Relaxed structures: Ge2Si

In Ge2Si, one Si atom in 10 was replaced by P or Mn. All runs used one cell of 30 atoms, in which the atoms and the lattice relaxed.

Ge2Si (Cm), relaxed in PBEsol (GPAW):
{"group": "Cm", "cell": {"a": 6.854, "b": 11.876, "c": 3.957, "beta": 125.26}, "sites": [["Ge", "2a", 0.2502, 0, 0.7502], ["Ge", "2a", 0.4926, 0.5, 0.9925], ["Ge", "4b", 0.0037, 0.3307, 0.0037], ["Si", "4b", 0.25, 0.3329, 0.75]]}

P substituting for Si in Ge2Si (Cm), 1 in 10, relaxed in PBEsol (GPAW):
30
Lattice="5.9213 5.9436 2.7974 -5.9244 5.9491 -2.8024 -7.8926 -0.0003 5.59" pbc="T T T"
Ge -5.9 5.946 -2.756
Ge -3.949 3.946 -0.018
Ge -3.965 7.972 -0.026
P -3.95 1.987 1.391
Si -0.006 1.986 1.381
Ge -7.923 5.936 1.393
Ge -3.951 5.959 1.399
Ge 0 5.96 1.387
Si -3.954 9.905 1.408
Si -0.002 9.892 1.392
Ge -5.922 2.012 2.782
Ge -1.977 2.011 2.786
Ge -1.971 5.944 2.832
Ge 1.974 5.932 2.844
Ge -5.93 5.961 2.824
Ge -5.937 9.858 2.756
Ge -1.974 9.877 2.767
Ge -9.887 5.939 2.855
Si -9.854 3.946 4.203
Si -5.899 3.976 4.177
Si -2.001 3.97 4.192
Si -9.882 7.935 4.188
Si -5.912 7.932 4.188
Si -1.962 7.931 4.17
Ge -5.906 11.873 4.168
Ge -7.87 3.93 5.564
Ge -3.959 3.937 5.588
Ge -7.895 7.962 5.556
Ge -3.931 7.961 5.569
Ge -3.93 5.96 6.998

Mn substituting for Si in Ge2Si (Cm), 1 in 10, spin-polarized, relaxed in PBEsol (GPAW):
30
Lattice="5.9661 5.9339 2.765 -5.9639 5.9292 -2.7597 -7.9909 0.001 5.605" pbc="T T T"
Ge -5.958 5.909 -2.712
Ge -3.946 3.899 0.019
Ge -3.95 7.937 -0.011
Si 0.043 1.981 1.377
Ge -3.987 5.928 1.415
Ge 0.001 5.946 1.431
Ge -7.973 5.955 1.391
Si -3.986 9.875 1.418
Si 0.005 9.863 1.433
Mn -4.034 1.98 1.467
Ge -1.966 2.02 2.686
Ge -6.042 2.014 2.779
Ge -9.962 5.941 2.841
Ge -5.985 5.938 2.846
Ge -2.002 9.847 2.789
Ge -5.981 9.852 2.787
Ge -2.004 5.944 2.854
Ge 2.016 5.952 2.85
Si -2.006 3.934 4.164
Si -9.974 3.966 4.22
Si -6.013 3.95 4.202
Si -9.965 7.913 4.217
Si -6.016 7.916 4.212
Si -2.065 7.918 4.224
Ge -4 3.914 5.539
Ge -7.983 3.942 5.59
Ge -7.991 7.94 5.597
Ge -4.042 7.939 5.589
Ge -4.011 5.912 6.983
Ge -0.044 5.939 6.962
